Relaxed structures: SiC

In SiC, one C atom in 20 (site 4 of 5) was replaced by B or N. All runs used one cell of 40 atoms, in which the atoms and the lattice relaxed.

B substituting for C (site 4 of 5) in SiC (P3m1), 1 in 20, relaxed in PBEsol (VASP):
{"group": "P3m1", "cell": {"a": 6.173, "c": 12.684}, "sites": [["B", "1a", 0, 0, 0.5467], ["C", "1a", 0, 0, 0.9504], ["C", "1b", "1/3", "2/3", 0.3499], ["C", "1c", "2/3", "1/3", 0.148], ["C", "1c", "2/3", "1/3", 0.751], ["C", "3d", 0.1667, 0.3335, 0.1497], ["C", "3d", 0.1681, 0.3362, 0.7522], ["C", "3d", 0.3366, 0.1683, 0.347], ["C", "3d", 0.5002, 0.0003, 0.9511], ["C", "3d", 0.5005, 0.001, 0.5494], ["Si", "1a", 0, 0, 0.3944], ["Si", "1a", 0, 0, 0.8004], ["Si", "1b", "1/3", "2/3", 0.1999], ["Si", "1c", "2/3", "1/3", 0.0002], ["Si", "1c", "2/3", "1/3", 0.6009], ["Si", "3d", 0.1667, 0.3333, 0.0006], ["Si", "3d", 0.1698, 0.3395, 0.6031], ["Si", "3d", 0.3351, 0.1675, 0.1986], ["Si", "3d", 0.5001, 0.0002, 0.8022], ["Si", "3d", 0.5003, 0.0006, 0.3989]]}

N substituting for C (site 4 of 5) in SiC (P3m1), 1 in 20, spin-polarized, relaxed in PBEsol (VASP):
{"group": "P3m1", "cell": {"a": 6.152, "c": 12.567}, "sites": [["C", "1a", 0, 0, 0.9508], ["C", "1b", "1/3", "2/3", 0.3503], ["C", "1c", "2/3", "1/3", 0.1514], ["C", "1c", "2/3", "1/3", 0.7492], ["C", "3d", 0.0001, 0.5, 0.9502], ["C", "3d", 0.1658, 0.3316, 0.7489], ["C", "3d", 0.1667, 0.3335, 0.1505], ["C", "3d", 0.3323, 0.1662, 0.3514], ["C", "3d", 0.5005, 0.0009, 0.549], ["N", "1a", 0, 0, 0.5496], ["Si", "1a", 0, 0, 0.3973], ["Si", "1a", 0, 0, 0.8011], ["Si", "1b", "1/3", "2/3", 0.2002], ["Si", "1c", "2/3", "1/3", 0.001], ["Si", "1c", "2/3", "1/3", 0.5987], ["Si", "3d", 0.1668, 0.3335, 0.0009], ["Si", "3d", 0.1699, 0.3398, 0.5998], ["Si", "3d", 0.3321, 0.1661, 0.2005], ["Si", "3d", 0.5001, 0.0002, 0.3989], ["Si", "3d", 0.5004, 0.0009, 0.8]]}
